Relaxed structures: Ga2NP

In Ga2NP, one P atom in 7 was replaced by C, S or Ge. All runs used one cell of 28 atoms, in which the atoms and the lattice relaxed.

C substituting for P in Ga2NP (R3m), 1 in 7, relaxed in PBEsol (VASP):
{"group": "R3", "cell": {"a": 9.129, "c": 17.308}, "sites": [["C", "3a", 0, 0, 0.9104], ["Ga", "3a", 0, 0, 0.2983], ["Ga", "3a", 0, 0, 0.7937], ["Ga", "9b", 0.0407, 0.2094, 0.9591], ["Ga", "9b", 0.0445, 0.2382, 0.4397], ["Ga", "9b", 0.1421, 0.7118, 0.7747], ["Ga", "9b", 0.1469, 0.716, 0.3019], ["N", "3a", 0, 0, 0.4098], ["N", "9b", 0.0455, 0.2335, 0.0733], ["N", "9b", 0.1445, 0.7149, 0.4136], ["P", "9b", 0.0492, 0.2415, 0.5746], ["P", "9b", 0.1414, 0.7175, 0.9091]]}

S substituting for P in Ga2NP (R3m), 1 in 7, relaxed in PBEsol (VASP):
{"group": "R3", "cell": {"a": 9.304, "c": 17.509}, "sites": [["Ga", "3a", 0, 0, 0.2308], ["Ga", "3a", 0, 0, 0.7011], ["Ga", "9b", 0.0483, 0.8099, 0.8921], ["Ga", "9b", 0.0515, 0.8119, 0.3676], ["Ga", "9b", 0.1387, 0.4237, 0.7002], ["Ga", "9b", 0.143, 0.4292, 0.2254], ["N", "3a", 0, 0, 0.5895], ["N", "9b", 0.0479, 0.8111, 0.2557], ["N", "9b", 0.1452, 0.4308, 0.5898], ["P", "9b", 0.048, 0.8089, 0.7575], ["P", "9b", 0.1456, 0.4272, 0.0909], ["S", "3a", 0, 0, 0.091]]}

Ge substituting for P in Ga2NP (R3m), 1 in 7, relaxed in PBEsol (VASP):
{"group": "R3", "cell": {"a": 9.244, "c": 17.738}, "sites": [["Ga", "3a", 0, 0, 0.1571], ["Ga", "3a", 0, 0, 0.6286], ["Ga", "9b", 0.0469, 0.2381, 0.8266], ["Ga", "9b", 0.0497, 0.2388, 0.2991], ["Ga", "9b", 0.1409, 0.715, 0.1551], ["Ga", "9b", 0.1422, 0.7146, 0.632], ["Ge", "3a", 0, 0, 0.7619], ["N", "3a", 0, 0, 0.2673], ["N", "9b", 0.0479, 0.2406, 0.9361], ["N", "9b", 0.1401, 0.7147, 0.2649], ["P", "9b", 0.0484, 0.2392, 0.4326], ["P", "9b", 0.1456, 0.7181, 0.7654]]}
